Crystal record: Zn4S2SeTe (Ama2)

Zn4S2SeTe was built from Hg4S2SeTe (I-42m) by replacing Hg by Zn, then rearranging the S and Te atoms into a pattern of space group Ama2.

Method
HSE06: hybrid DFT (VASP), gave the structure
r2SCAN: meta-GGA DFT (VASP), relaxed for itself

Computing times, on virtual CPUs of a shared Intel Xeon server
Method | k-points | One run
HSE06 (VASP) | 2×2×2 | 5.1 min on 16 CPUs
r2SCAN (VASP) | 4×4×4 | 5.2 min on 16 CPUs
One run is the wall time to compute the 16-atom cell from scratch, at fixed geometry with those k-points, plus any analysis of its bands, orbitals and charges, which differs between methods. Semilocal runs correct the energies, forces and stresses of HSE06 (VASP) for a coarse k-mesh, and a single run's time leaves them out.

Spin-orbit coupling is left out of the properties listed below, though the crystal holds Te. The formation energy's elemental references include the S8 molecule. The HSE06 k-mesh is coarse, which can put its gap about 0.1 eV off.

Structure
The crystal is orthorhombic (Ama2). Its primitive cell in extended XYZ format, in Å:
16
Lattice="-2.8408 2.8408 -5.6707 2.8408 -2.8408 -5.6707 -5.6812 -5.6812 0" pbc="T T T"
S -5.681 -2.84 -2.837
S -2.841 0 -2.837
S 2.825 -2.825 -5.666
S -2.825 -2.856 -5.666
Te 0 -2.841 -2.847
Te -2.84 -5.681 -2.847
Se 0.007 -0.007 -5.669
Se -0.007 -5.674 -5.669
Zn 1.459 -1.459 -7.143
Zn -4.207 -1.474 -6.926
Zn -4.212 -4.402 -9.974
Zn -1.561 -1.371 -4.303
Zn -1.475 1.475 -6.926
Zn -1.459 -4.222 -7.143
Zn -4.31 -4.12 -4.303
Zn -1.279 -1.47 -9.974

Stability
At 0 K, the machine-learned potential PET-OMAD-S finds no imaginary vibration in a supercell of 64 atoms. In HSE06 another ordering, of space group C2, lies 20 meV/atom lower.

Properties
Property | HSE06 | r2SCAN
Band gap (eV) | 1.66 | 1.18
Formation energy (eV/atom) | −0.792 | −0.792
Volume per atom (Å³) | 22.88 | 22.49

In HSE06 the gap is direct in this ordered cell; the valence edge is mainly Te p; the conduction edge is mainly Zn s and S s. PBEsol in the program VASP disagrees on the band gap, giving 0.63 eV.